Relaxed structures from a DFT study of Cu on Be's site in BeO (P63mc)

They can include metastable forms and reference structures, such as a clean host or a free molecule. Learned potentials proposed many of the starting structures, and made any amorphous part.

A periodic cell (Be111CuO112, atomic moments summing to 1 μB), relaxed in r2SCAN:
224
Lattice="-1.3454 11.6517 -4.3705 -9.4179 6.991 4.3705 9.4179 -2.3303 8.741" pbc="T T T"
O -1.346 8.546 -2.723
O -2.697 10.87 -2.72
O 0.006 10.87 -2.72
O -4.043 13.202 -2.719
Be -1.346 10.099 -2.189
Be -2.719 12.411 -2.154
O 0 3.368 -0.595
O -1.371 5.492 -0.536
O -2.697 7.784 -0.537
O 0.001 7.784 -0.536
O -4.039 10.1 -0.536
O -1.346 10.104 -0.535
O 1.348 10.101 -0.536
O -5.381 12.424 -0.535
O -2.701 12.422 -0.516
O -6.715 14.745 -0.537
Cu -0.005 1.554 -0.054
Be -1.364 3.948 -0.006
Be -2.703 6.238 0
Be 0.001 6.235 -0.005
Be -4.038 8.55 -0.002
Be -1.346 8.552 -0.002
Be 1.349 8.551 -0.001
Be -5.381 10.874 0
Be -2.693 10.87 0.007
Be 0.002 10.87 0.007
Be -6.723 13.2 -0.003
Be -4.04 13.205 0.007
Be -1.346 13.204 0.005
Be -8.058 15.512 -0.001
Be -9.373 17.819 -0.007
O -4.034 3.882 1.648
O 0.001 6.218 1.649
O -4.028 8.547 1.648
O -1.343 8.546 1.649
O -6.706 8.55 1.634
O -8.057 10.89 1.634
O 2.681 10.877 1.647
O -6.719 13.211 1.647
O -5.378 15.536 1.648
O -1.345 3.891 1.652
O 1.346 3.89 1.652
O -5.378 6.212 1.651
O -2.692 6.22 1.653
O 2.695 6.218 1.654
O 1.346 8.546 1.65
O 4.035 8.545 1.652
O -5.377 10.878 1.651
O -2.69 10.874 1.654
O -0.003 10.873 1.654
O -9.418 13.208 1.65
O -4.035 13.207 1.654
O -1.346 13.205 1.652
O -8.068 15.53 1.652
O -0.001 1.553 1.798
Be 1.373 0.76 2.216
Be -2.689 3.106 2.183
Be 0 3.139 2.218
Be 2.69 3.104 2.183
Be -4.032 5.436 2.185
Be -1.346 5.446 2.186
Be 1.348 5.444 2.186
Be 4.034 5.431 2.184
Be -5.363 7.767 2.184
Be -2.685 7.771 2.186
Be 0.001 7.77 2.184
Be 2.689 7.769 2.187
Be -6.723 10.101 2.18
Be -4.034 10.099 2.186
Be -1.346 10.097 2.188
Be 1.34 10.098 2.186
Be 4.018 10.099 2.184
Be -8.063 12.445 2.184
Be -5.379 12.43 2.186
Be -2.69 12.428 2.187
Be -0.001 12.428 2.187
Be -9.417 14.763 2.184
Be -6.721 14.761 2.185
Be -4.036 14.759 2.186
Be -8.066 17.084 2.184
O 4.039 0.776 3.835
O -2.684 3.103 3.837
O 2.686 3.101 3.837
O 5.38 3.105 3.835
O -6.693 5.387 3.834
O -4.022 5.43 3.835
O -1.341 5.438 3.837
O 1.343 5.436 3.837
O 4.025 5.421 3.836
O -7.849 7.638 3.775
O 5.348 7.717 3.833
O -5.322 7.763 3.834
O -2.672 7.767 3.838
O 0.001 7.765 3.836
O 2.678 7.76 3.837
O 6.5 9.966 3.775
O -6.727 10.098 3.832
O -4.032 10.099 3.837
O -1.348 10.097 3.838
O 1.328 10.096 3.837
O 3.977 10.094 3.834
O -5.378 12.431 3.836
O -2.689 12.428 3.836
O -0.001 12.428 3.837
O -8.045 12.483 3.835
O -6.718 14.775 3.836
O -4.037 14.758 3.834
O 1.355 0.77 3.854
O 0.001 3.117 3.857
Be 4.036 -0.775 4.369
Be 2.696 1.552 4.378
Be 5.382 1.554 4.369
Be -4.029 3.879 4.368
Be -1.347 3.889 4.38
Be 1.349 3.887 4.38
Be 4.031 3.876 4.369
Be -5.364 6.204 4.364
Be -2.683 6.213 4.371
Be 0.001 6.214 4.373
Be 2.686 6.209 4.371
Be 5.368 6.19 4.369
Be -6.665 8.529 4.364
Be -4.009 8.544 4.37
Be -1.337 8.544 4.373
Be 1.339 8.542 4.372
Be 4.02 8.535 4.364
Be 6.682 8.496 4.364
Be -8.054 10.938 4.365
Be -5.379 10.876 4.367
Be -2.69 10.876 4.37
Be -0.007 10.874 4.371
Be 2.664 10.874 4.371
Be 5.318 10.859 4.365
Be -6.713 13.229 4.372
Be -4.034 13.203 4.369
Be -1.345 13.204 4.369
Be -5.377 15.542 4.37
Be -2.691 15.527 4.364
O 6.707 -0.77 6.004
O 2.69 1.554 6.024
O 5.377 1.556 6.02
O -1.346 3.887 6.028
O 1.347 3.886 6.028
O 4.034 3.881 6.02
O 6.72 3.89 6.016
O -5.377 6.213 6.018
O -2.686 6.214 6.024
O 0.001 6.214 6.027
O 2.688 6.212 6.024
O 5.376 6.209 6.021
O -6.721 8.54 6.022
O -4.029 8.545 6.022
O -1.341 8.543 6.025
O 1.343 8.542 6.024
O 4.033 8.542 6.017
O -5.383 10.87 6.018
O -2.691 10.872 6.02
O -0.002 10.873 6.021
O 2.685 10.872 6.022
O -4.04 13.195 6.017
O -1.346 13.199 6.02
O 1.349 13.195 6.017
O -2.696 15.514 6.004
Be -1.345 14.752 6.55
Be 4.034 0.777 6.556
Be 6.723 0.78 6.55
Be 0 3.106 6.556
Be 2.692 3.106 6.557
Be 5.38 3.109 6.554
Be 8.064 3.124 6.554
Be -4.033 5.437 6.552
Be -1.342 5.44 6.563
Be 1.344 5.438 6.563
Be 4.034 5.433 6.555
Be 6.724 5.441 6.553
Be -5.372 7.766 6.555
Be -2.688 7.768 6.555
Be 0.001 7.765 6.562
Be 2.69 7.766 6.552
Be 5.375 7.762 6.554
Be -4.036 10.097 6.555
Be -1.346 10.098 6.554
Be 1.342 10.097 6.555
Be 4.028 10.094 6.555
Be -2.692 12.424 6.554
Be 0.001 12.425 6.554
Be 2.694 12.423 6.554
Be -4.046 14.742 6.554
O 4.032 0.778 8.206
O 6.728 0.777 8.203
O 0 3.104 8.202
O 2.692 3.106 8.204
O 5.378 3.111 8.206
O -4.036 5.44 8.201
O -1.341 5.44 8.22
O 1.342 5.44 8.22
O 4.037 5.436 8.203
O -2.692 7.77 8.201
O 0.001 7.763 8.22
O 2.693 7.768 8.2
O -1.346 10.099 8.203
O 1.345 10.098 8.203
O -2.692 12.423 8.205
O 0.001 12.423 8.206
O -1.345 14.758 8.202
Be 2.69 1.553 8.739
Be 5.379 1.556 8.737
Be 1.346 3.875 8.736
Be 4.035 3.884 8.741
Be -2.697 6.219 8.735
Be 2.698 6.218 8.735
Be -1.351 8.549 8.735
Be 1.353 8.549 8.734
Be -2.692 10.873 8.738
Be -0.001 10.873 8.739
Be -1.346 13.201 8.736
Be 0 6.214 8.764
O 1.351 3.863 10.376
O -1.36 8.56 10.375
O 0 6.214 10.466
Be 2.701 3.091 10.925
Be -1.403 5.404 10.908
Be 1.403 5.404 10.909
Be 0.001 7.835 10.908

A periodic cell (Be111CuO112, charge +2, atomic moments summing to 0.9 μB), relaxed in r2SCAN:
224
Lattice="-1.3454 11.6517 -4.3705 -9.4179 6.991 4.3705 9.4179 -2.3303 8.741" pbc="T T T"
O -1.344 8.542 -2.72
O -2.7 10.856 -2.712
O 0.01 10.855 -2.711
O -4.063 13.209 -2.705
Be -1.345 10.082 -2.167
Be -2.746 12.398 -2.186
O -2.687 12.427 -0.555
O -0.005 3.355 -0.528
O -1.358 5.464 -0.534
O -2.692 7.773 -0.535
O 0 7.77 -0.532
O -4.04 10.098 -0.533
O -1.345 10.097 -0.532
O 1.347 10.097 -0.532
O -5.385 12.421 -0.529
O -6.721 14.748 -0.532
Cu 0.004 1.474 -0.274
Be -1.426 3.95 0.045
Be -2.712 6.235 0.008
Be 0 6.232 0.01
Be -4.034 8.547 0
Be -1.345 8.546 0.006
Be 1.346 8.546 0.005
Be -5.38 10.873 0.005
Be -2.691 10.868 0.002
Be 0 10.869 0.002
Be 2.689 10.873 0.003
Be -6.726 13.199 0.002
Be -4.04 13.2 0.001
Be -1.345 13.197 -0.004
Be -8.059 15.503 0.008
Be -5.378 15.529 0.005
Be -9.368 17.768 0.046
O 0.001 1.525 1.599
O -6.71 8.547 1.64
O -4.024 8.548 1.647
O -8.071 10.869 1.647
O -2.689 10.878 1.647
O -0.005 10.877 1.646
O 2.678 10.875 1.65
O -4.034 13.2 1.648
O -1.347 13.205 1.64
O -4.042 3.884 1.652
O -1.359 3.888 1.662
O 1.358 3.888 1.661
O -5.38 6.214 1.654
O -2.691 6.216 1.654
O 0.001 6.211 1.657
O 2.692 6.214 1.655
O -1.34 8.543 1.653
O 1.343 8.543 1.653
O 4.031 8.545 1.655
O -5.382 10.872 1.655
O -9.419 13.201 1.655
O -6.725 13.202 1.652
O -8.067 15.526 1.654
O -5.379 15.532 1.653
Be 1.401 0.745 2.184
Be -2.71 3.111 2.206
Be 2.709 3.109 2.204
Be 0 3.153 2.175
Be -4.033 5.436 2.188
Be 4.036 5.433 2.187
Be -1.348 5.454 2.199
Be 1.349 5.453 2.2
Be -5.341 7.765 2.183
Be -2.681 7.772 2.187
Be 0.001 7.77 2.189
Be 2.683 7.768 2.188
Be -6.713 10.1 2.185
Be -4.027 10.101 2.184
Be -1.346 10.099 2.184
Be 1.331 10.098 2.184
Be 3.996 10.096 2.183
Be -8.064 12.447 2.18
Be -5.376 12.428 2.185
Be -2.689 12.427 2.185
Be -0.003 12.426 2.184
Be -4.04 14.748 2.183
Be -9.415 14.758 2.19
Be -6.721 14.755 2.188
Be -8.053 17.071 2.199
O 1.343 0.776 3.814
O 4.041 0.773 3.841
O -2.69 3.1 3.841
O 0.001 3.093 3.809
O 2.693 3.101 3.84
O 5.383 3.105 3.839
O -6.697 5.406 3.837
O -4.023 5.428 3.837
O -1.337 5.433 3.847
O 1.341 5.432 3.848
O 4.03 5.427 3.836
O -7.786 7.658 3.843
O 5.353 7.739 3.835
O -5.312 7.764 3.837
O -2.67 7.764 3.836
O 0 7.761 3.846
O 2.68 7.76 3.838
O 6.442 9.995 3.843
O -6.72 10.096 3.845
O -4.028 10.1 3.836
O -1.349 10.1 3.835
O 1.322 10.097 3.836
O 3.967 10.095 3.838
O -5.379 12.431 3.837
O -2.688 12.431 3.837
O -0.006 12.431 3.836
O -8.061 12.452 3.837
O -6.724 14.763 3.838
O -4.034 14.76 3.836
Be 2.696 1.549 4.372
Be 5.379 1.556 4.372
Be -1.349 3.874 4.363
Be 1.351 3.873 4.362
Be 4.038 3.876 4.374
Be -5.349 6.204 4.377
Be -2.687 6.214 4.366
Be 0.002 6.214 4.369
Be 2.692 6.21 4.366
Be 5.369 6.183 4.377
Be 6.679 8.449 4.416
Be 1.34 8.546 4.364
Be 4.005 8.536 4.375
Be -6.586 8.564 4.418
Be -3.99 8.55 4.376
Be -1.341 8.551 4.364
Be -7.994 10.938 4.416
Be -5.354 10.886 4.375
Be -2.686 10.879 4.37
Be -0.013 10.878 4.37
Be 2.643 10.88 4.375
Be 5.241 10.897 4.417
Be -6.705 13.224 4.379
Be -4.031 13.204 4.368
Be -1.347 13.202 4.37
Be 1.336 13.205 4.368
Be -5.381 15.537 4.371
Be -2.692 15.518 4.364
O 6.71 -0.772 6.01
O 2.686 1.551 6.018
O 5.38 1.553 6.025
O -1.345 3.876 6.014
O 1.343 3.876 6.014
O 4.034 3.879 6.023
O 6.725 3.884 6.02
O -5.377 6.211 6.024
O -2.692 6.212 6.02
O 2.694 6.211 6.02
O 5.379 6.208 6.022
O -6.7 8.548 6.037
O -4.023 8.546 6.026
O -1.344 8.548 6.02
O 1.345 8.548 6.021
O 4.03 8.542 6.023
O -5.378 10.874 6.022
O -2.689 10.879 6.024
O -0.006 10.878 6.025
O 2.678 10.874 6.026
O -4.039 13.201 6.02
O -1.347 13.214 6.028
O 1.344 13.2 6.02
O -2.698 15.532 6.019
O 0 6.211 6.064
Be -1.381 5.413 6.511
Be 1.381 5.412 6.509
Be 0 7.808 6.512
Be -4.059 14.737 6.55
Be 4.027 0.776 6.554
Be 6.711 0.781 6.555
Be 0 3.096 6.552
Be 2.693 3.098 6.553
Be 5.378 3.108 6.555
Be 8.062 3.126 6.55
Be -4.038 5.431 6.556
Be 4.041 5.429 6.556
Be 6.726 5.436 6.557
Be -5.355 7.761 6.571
Be -2.688 7.771 6.554
Be 2.69 7.766 6.553
Be 5.363 7.753 6.568
Be -4.029 10.1 6.559
Be -1.349 10.106 6.555
Be 1.337 10.105 6.557
Be 4.01 10.091 6.571
Be -2.692 12.428 6.555
Be -0.002 12.428 6.556
Be 2.687 12.423 6.558
Be -1.345 14.756 6.555
O 4.025 0.78 8.207
O 6.717 0.777 8.215
O -0.001 3.111 8.207
O 2.688 3.109 8.206
O 5.377 3.112 8.208
O -4.034 5.436 8.206
O -1.345 5.436 8.209
O 1.346 5.435 8.208
O 4.036 5.437 8.205
O -2.688 7.765 8.206
O -0.001 7.762 8.211
O 2.688 7.765 8.205
O -1.346 10.095 8.209
O 1.341 10.092 8.21
O -2.691 12.43 8.209
O 0 12.428 8.21
O -1.345 14.786 8.217
Be 0.001 6.21 8.292
Be 5.353 1.567 8.745
Be 1.345 3.865 8.735
Be 4.032 3.885 8.741
Be -2.709 6.223 8.733
Be 2.709 6.223 8.733
Be -1.362 8.55 8.734
Be 1.36 8.548 8.735
Be -2.693 10.873 8.739
Be -0.002 10.872 8.741
Be -1.345 13.189 8.745
O 1.352 3.881 10.389
O -1.348 8.539 10.386
Be 2.711 3.083 10.922
Be -1.484 5.373 10.933
Be 1.484 5.371 10.934
O 0 6.184 10.935
Be -0.001 7.886 10.934

A periodic cell (Be111CuO112, charge -3), relaxed in r2SCAN:
224
Lattice="-1.3454 11.6517 -4.3705 -9.4179 6.991 4.3705 9.4179 -2.3303 8.741" pbc="T T T"
O -1.342 8.55 -2.721
O 0.017 10.829 -2.688
O -2.7 10.877 -2.701
O -4.053 13.205 -2.715
Be -1.324 10.124 -2.172
Be -2.739 12.413 -2.098
O -0.046 3.347 -0.643
O -1.375 5.491 -0.535
O -2.692 7.78 -0.538
O 0.003 7.779 -0.527
O -4.05 10.075 -0.529
O -1.353 10.097 -0.512
O 1.361 10.087 -0.519
O -5.397 12.417 -0.529
O -6.695 14.702 -0.531
O -2.799 12.358 -0.434
Cu 0.127 1.488 0.002
Be -1.354 3.917 -0.009
Be -2.7 6.237 0.006
Be 0.001 6.222 -0.004
Be -4.041 8.539 0.011
Be -1.343 8.557 0.004
Be 1.353 8.555 -0.001
Be -5.376 10.872 -0.002
Be -2.703 10.854 0.045
Be 0.009 10.898 0.015
Be -6.723 13.189 0.008
Be -4.051 13.193 0.043
Be -8.039 15.518 0.008
Be -5.372 15.525 -0.005
O -6.662 8.607 1.52
O -5.376 6.214 1.636
O -4.014 8.55 1.644
O -8.059 10.887 1.614
O -5.367 10.888 1.647
Be 1.209 0.857 1.707
O -4.031 3.881 1.655
O -1.354 3.905 1.658
O 1.34 3.897 1.671
O -2.692 6.223 1.655
O 0.005 6.221 1.655
O 2.699 6.221 1.659
O -1.335 8.54 1.657
O 1.355 8.539 1.658
O 4.041 8.551 1.652
O 0.003 10.845 1.694
O -2.688 10.855 1.688
O 2.687 10.879 1.655
O -9.418 13.206 1.654
O -6.726 13.199 1.662
O -4.054 13.214 1.684
O -1.363 13.211 1.717
O -8.062 15.507 1.67
O -5.38 15.535 1.654
Be -0.023 12.444 2.138
Be -2.681 3.103 2.195
Be 2.682 3.079 2.197
Be -4.043 5.442 2.198
Be -1.349 5.449 2.191
Be 1.353 5.437 2.187
Be 4.04 5.43 2.182
Be -5.402 7.76 2.249
Be -2.691 7.775 2.196
Be 0.006 7.771 2.185
Be 2.701 7.773 2.187
Be -6.72 10.09 2.162
Be -4.035 10.087 2.2
Be -1.338 10.096 2.201
Be 1.342 10.101 2.192
Be 4.032 10.11 2.187
Be -8.07 12.423 2.196
Be -5.381 12.424 2.202
Be -2.67 12.439 2.176
Be -9.413 14.769 2.187
Be -6.724 14.757 2.19
Be -4.043 14.761 2.199
Be -8.075 17.101 2.172
O -0.076 1.599 2.306
Be -0.01 3.16 2.27
O -7.462 7.42 3.396
O 4.06 0.774 3.848
O 5.386 3.112 3.837
O -6.582 5.289 3.826
O -3.974 5.405 3.837
O 4.042 5.432 3.834
O -1.336 5.46 3.842
O 1.366 5.467 3.841
O -5.178 7.716 3.826
O 5.367 7.743 3.837
O -2.625 7.778 3.842
O 0.023 7.776 3.838
O 2.695 7.773 3.837
O -6.743 10.11 3.804
O -4.029 10.099 3.847
O 1.338 10.101 3.846
O 3.984 10.107 3.836
O -5.386 12.42 3.849
O 0.006 12.43 3.843
O -8.06 12.466 3.842
O -6.716 14.76 3.845
O -4.043 14.757 3.844
O -2.671 3.094 3.851
O 2.693 3.117 3.855
O 0.01 3.237 3.934
O -1.343 10.099 3.854
O -2.702 12.422 3.853
O 1.398 0.749 4.03
Be 0.028 1.536 3.999
Be -5.378 6.213 4.343
Be 4.033 -0.771 4.365
Be 2.681 1.534 4.382
Be 5.379 1.553 4.367
Be -1.343 3.906 4.406
Be 1.361 3.907 4.406
Be 4.034 3.877 4.368
Be -2.681 6.225 4.367
Be 0.011 6.22 4.367
Be 2.705 6.221 4.366
Be 5.39 6.217 4.363
Be -8.26 6.507 4.391
Be -4.007 8.529 4.38
Be -1.323 8.549 4.376
Be -7.077 8.567 4.393
Be 1.355 8.553 4.368
Be 4.047 8.552 4.359
Be 6.744 8.593 4.365
Be -8.106 10.848 4.368
Be -5.4 10.838 4.37
Be -2.698 10.877 4.374
Be -0.004 10.89 4.367
Be 2.676 10.881 4.376
Be 5.357 10.876 4.361
Be -6.725 13.205 4.375
Be -4.039 13.195 4.373
Be -1.346 13.202 4.351
Be -5.378 15.541 4.372
O 6.706 -0.758 5.987
O 5.384 1.562 6.022
O -1.367 3.902 6.043
O 1.365 3.895 6.044
O 4.049 3.89 6.015
O 6.728 3.893 6.018
O -5.37 6.209 6.03
O -2.685 6.22 6.025
O 0.005 6.219 6.017
O 2.702 6.223 6.013
O 5.391 6.217 6.013
O -1.33 8.547 6.028
O 1.35 8.546 6.015
O 4.044 8.549 6.01
O -4.006 8.552 6.039
O -5.385 10.876 6.026
O -2.691 10.873 6.029
O 0.002 10.872 6.023
O 2.686 10.87 6.024
O -4.037 13.203 6.024
O -1.349 13.191 6.014
O 1.35 13.183 6.013
O -2.697 15.523 5.986
O 2.718 1.567 6.056
O -6.678 8.557 6.053
Be 6.727 0.782 6.549
Be -0.009 3.079 6.529
Be -4.046 5.444 6.547
Be 4.053 5.437 6.542
Be -5.392 7.767 6.541
Be 2.703 7.779 6.54
Be -1.334 14.762 6.527
Be 4.034 0.785 6.563
Be 2.705 3.103 6.557
Be 5.385 3.112 6.555
Be 8.071 3.113 6.557
Be -1.347 5.442 6.561
Be 1.352 5.438 6.552
Be 6.738 5.45 6.552
Be -2.688 7.771 6.554
Be 0.007 7.769 6.554
Be 5.391 7.768 6.559
Be -4.041 10.092 6.553
Be -1.343 10.104 6.552
Be 1.345 10.103 6.555
Be 4.032 10.101 6.561
Be -2.684 12.43 6.553
Be 0.008 12.437 6.556
Be 2.689 12.432 6.564
Be -4.026 14.762 6.563
O 7.849 -1.627 8.099
O 4.04 0.777 8.214
O 6.712 0.793 8.202
O -0.015 3.103 8.181
O 2.707 3.104 8.187
O 5.383 3.113 8.204
O -4.029 5.436 8.205
O -1.343 5.444 8.203
O 1.352 5.444 8.183
O 4.051 5.426 8.172
O -2.685 7.775 8.198
O 0.003 7.77 8.196
O 2.693 7.788 8.167
O -1.348 10.103 8.2
O 1.338 10.1 8.201
O -2.683 12.431 8.204
O 0.004 12.416 8.209
O -1.356 14.768 8.172
Be 2.69 1.557 8.746
Be 5.379 1.56 8.747
Be -1.34 3.878 8.727
Be 1.342 3.852 8.687
Be -2.694 6.223 8.73
Be 0.008 6.213 8.739
Be 2.722 6.232 8.685
Be 1.351 8.549 8.727
Be -1.348 8.55 8.731
Be -2.689 10.885 8.739
Be -0.003 10.88 8.742
Be -1.32 13.241 8.733
Be 4.032 3.885 8.75
O 1.327 3.803 10.266
O 0.014 6.209 10.373
O -1.366 8.559 10.358
Be 1.452 5.379 10.767
Be -1.363 5.43 10.907
Be 0.002 7.79 10.906
Be 2.689 3.131 10.988

A periodic cell (Be51CuO52, charge -3), relaxed in r2SCAN:
104
Lattice="6.7271 6.991 0 -2.6908 9.3213 0 4.0363 2.3303 8.741" pbc="T T T"
Be 2.668 6.207 0.001
Be 1.273 8.528 0.006
Be 4.403 8.553 0.023
Be 1.32 13.159 0.012
O 4.03 3.848 1.671
O 1.351 3.898 1.661
O -0.016 6.213 1.656
O 2.684 6.205 1.673
O 5.353 6.156 1.69
Be 5.489 7.82 1.733
O -1.365 8.542 1.669
O 1.308 8.546 1.677
O 3.987 8.561 1.684
O 0.018 10.862 1.662
O 2.71 10.871 1.655
O 5.39 10.877 1.662
O 4.032 13.206 1.654
O 6.832 8.6 2.089
Be 2.682 3.094 2.184
Be 4.035 5.434 2.183
Be 1.347 5.451 2.171
Be -0.021 7.771 2.186
Be 2.695 7.771 2.161
Be 1.36 10.088 2.174
Be 4.055 10.074 2.201
Be 2.692 12.421 2.183
Be 5.374 12.421 2.185
Be 4.007 14.775 2.192
Be -1.324 10.09 2.263
Be 6.738 10.115 2.265
O 2.688 3.095 3.825
O 4.024 5.422 3.849
O 1.346 5.475 3.806
O 0 7.759 3.843
O 2.688 7.775 3.84
O 1.383 10.085 3.81
O 4.049 10.104 3.848
O 2.699 12.424 3.834
O 5.378 12.444 3.836
O 4.042 14.759 3.843
O 8.135 7.717 3.902
O 6.718 10.172 3.903
O 5.37 7.758 3.986
Be 1.326 3.925 4.338
Be 6.72 8.545 4.335
Be 4.037 3.88 4.369
Be 2.698 6.232 4.357
Be 5.383 6.244 4.374
Be 1.354 8.536 4.366
Be 4.069 8.531 4.378
Be 0.026 10.835 4.351
Be 2.711 10.862 4.371
Be 5.387 10.883 4.439
Be 4.042 13.219 4.373
Be 6.726 13.208 4.372
Be 5.388 15.526 4.411
O 8.075 10.986 5.891
O 6.785 17.798 5.924
O 4.039 3.879 6.01
O 2.696 6.24 5.995
O 5.406 6.207 6.027
O 1.348 8.528 6.016
O 6.771 8.542 6.045
O 2.691 10.86 5.996
O 5.339 10.91 6.035
O 4.048 13.213 5.999
O 6.729 13.215 6.016
O 5.39 15.504 6.041
O 4.033 8.552 6.053
Be 2.637 3.075 6.413
Be 1.35 10.093 6.539
Be 8.086 12.441 6.535
Be 4.049 5.463 6.557
Be 2.699 7.776 6.568
Be 5.413 7.786 6.555
Be 8.093 7.779 6.626
Be 4.056 10.109 6.577
Be 2.716 12.412 6.55
Be 5.388 12.404 6.57
Be 4.038 14.749 6.57
Be 6.724 14.752 6.569
Be 7.01 10.005 6.773
O 8.614 9.731 7.693
O 4.058 5.635 8.127
O 2.884 12.342 8.119
O 6.707 5.386 8.218
O 7.961 7.61 8.236
O 2.655 7.793 8.213
O 5.356 7.763 8.216
O 3.959 10.074 8.221
O 5.419 12.431 8.221
O 8.098 12.43 8.177
O 6.728 14.73 8.215
O 8.033 17.091 8.175
O 6.474 10.036 8.262
Cu 3.85 3.753 8.733
Be 5.376 6.223 8.73
Be 4.02 8.546 8.729
Be 9.471 8.793 8.713
Be 2.635 10.901 8.732
Be 4.052 13.175 8.738
Be 6.762 13.163 8.738
Be 9.442 13.193 8.733
Be 8.042 15.558 8.734

A periodic cell (Be51CuO52, charge +2, atomic moments summing to 0.9 μB), relaxed in r2SCAN:
104
Lattice="6.7271 6.991 0 -2.6908 9.3213 0 4.0363 2.3303 8.741" pbc="T T T"
Be 1.41 3.946 0.032
Be 5.33 6.125 0.033
Be -0.002 6.216 0.012
Be 2.682 6.222 0.018
Be -1.329 8.476 0.028
Be 1.328 8.553 0.013
Be 3.93 8.562 0.029
Be 0.09 10.895 0.03
Be 2.703 10.886 0.011
Be 5.335 10.935 0.025
Be 1.347 13.189 0.017
Be 4.019 13.213 0.009
O -1.354 8.55 1.649
O 5.378 10.878 1.65
O 1.341 3.889 1.658
O 4.028 3.881 1.662
O -0.01 6.218 1.652
O 2.684 6.221 1.661
O 5.365 6.216 1.657
O 4.024 8.548 1.653
O 6.724 8.547 1.729
O 1.331 8.553 1.654
O -0.001 10.877 1.658
O 2.694 10.883 1.657
O 4.027 13.213 1.654
Be 2.688 3.111 2.204
Be 4.015 5.43 2.2
Be 1.336 5.457 2.196
Be 5.319 7.745 2.223
Be -0.002 7.765 2.2
Be 2.666 7.775 2.198
Be -1.301 10.073 2.223
Be 1.355 10.1 2.198
Be 4.026 10.106 2.204
Be 6.72 10.162 2.223
Be 2.686 12.434 2.199
Be 5.372 12.443 2.198
Be 4.028 14.758 2.199
O 1.334 5.442 3.834
O -0.008 7.771 3.839
O 2.682 7.772 3.837
O 5.37 7.77 3.839
O 8.066 7.767 3.841
O 1.337 10.102 3.837
O 4.029 10.101 3.84
O 6.718 10.104 3.842
O 5.374 12.43 3.836
O 4.03 14.763 3.833
O 2.686 3.113 3.853
O 4.028 5.435 3.854
O 2.676 12.436 3.857
Be 1.335 3.899 4.367
Be 4.028 3.886 4.365
Be 2.675 6.224 4.359
Be 5.386 6.215 4.369
Be 1.336 8.548 4.374
Be 6.72 8.549 4.379
Be 4.021 8.552 4.379
Be 0 10.872 4.367
Be 2.684 10.871 4.363
Be 5.366 10.884 4.377
Be 4.04 13.213 4.362
Be 6.718 13.212 4.374
Be 5.378 15.529 4.378
O 2.675 6.225 6.012
O 5.384 6.222 6.013
O 4.027 8.545 6.024
O 9.4 8.531 6.014
O 1.335 8.551 6.025
O 6.717 8.552 6.021
O 2.679 10.87 6.016
O 5.36 10.884 6.023
O 8.04 10.889 6.011
O 4.041 13.213 6.01
O 6.724 13.211 6.023
O 5.374 15.53 6.024
O 4.021 3.883 6.118
Be 2.606 3.076 6.481
Be 4.029 5.5 6.489
Be 5.374 7.78 6.546
Be 8.048 7.755 6.543
Be 1.333 10.094 6.549
Be 4.028 10.092 6.549
Be 6.693 10.104 6.545
Be 2.738 12.407 6.488
Be 4.036 14.762 6.548
Be 2.675 7.784 6.552
Be 5.389 12.435 6.552
Be 8.061 12.443 6.552
Be 6.722 14.761 6.557
O 9.179 9.978 8.15
O 6.719 5.432 8.212
O 4.055 5.611 8.169
O 8.033 7.741 8.202
O 2.677 7.793 8.21
O 5.378 7.787 8.205
O 4.031 10.093 8.206
O 6.678 10.091 8.202
O 2.852 12.37 8.17
O 5.408 12.433 8.211
O 8.083 12.425 8.221
O 6.722 14.762 8.215
O 8.055 17.113 8.214
Cu 3.988 3.853 8.622
